Relaxed structures: SnGeSeTe

In SnGeSeTe, one Te atom in 7 was replaced by S or Sb. All runs used one cell of 28 atoms, in which the atoms and the lattice relaxed.

SnGeSeTe (R3m), relaxed in PBEsol (VASP):
{"group": "R3m", "cell": {"a": 4.172, "c": 21.284}, "sites": [["Ge", "3a", 0, 0, 0.4827], ["Se", "3a", 0, 0, 0.2358], ["Sn", "3a", 0, 0, 0.9728], ["Te", "3a", 0, 0, 0.7457]]}

S substituting for Te in SnGeSeTe (R3m), 1 in 7, relaxed in PBEsol (VASP):
{"group": "R3", "cell": {"a": 10.949, "c": 21.274}, "sites": [["Ge", "3a", 0, 0, 0.4936], ["Ge", "9b", 0.0532, 0.2398, 0.1611], ["Ge", "9b", 0.1611, 0.7126, 0.4924], ["S", "3a", 0, 0, 0.7665], ["Se", "3a", 0, 0, 0.2478], ["Se", "9b", 0.0407, 0.2374, 0.9165], ["Se", "9b", 0.1388, 0.7126, 0.2449], ["Sn", "3a", 0, 0, 0.9892], ["Sn", "9b", 0.0449, 0.2313, 0.6514], ["Sn", "9b", 0.1425, 0.7155, 0.9848], ["Te", "9b", 0.0496, 0.2411, 0.4237], ["Te", "9b", 0.1426, 0.7189, 0.7577]]}

Sb substituting for Te in SnGeSeTe (R3m), 1 in 7, relaxed in PBEsol (VASP):
{"group": "R3", "cell": {"a": 11.012, "c": 21.067}, "sites": [["Ge", "3a", 0, 0, 0.4921], ["Ge", "9b", 0.0434, 0.8153, 0.1619], ["Ge", "9b", 0.142, 0.4271, 0.4913], ["Sb", "3a", 0, 0, 0.2352], ["Se", "3a", 0, 0, 0.7404], ["Se", "9b", 0.0508, 0.8129, 0.4068], ["Se", "9b", 0.1448, 0.4288, 0.7414], ["Sn", "3a", 0, 0, 0.0029], ["Sn", "9b", 0.0489, 0.8094, 0.6687], ["Sn", "9b", 0.1476, 0.4341, 0.001], ["Te", "9b", 0.0469, 0.81, 0.8973], ["Te", "9b", 0.1428, 0.4286, 0.2311]]}
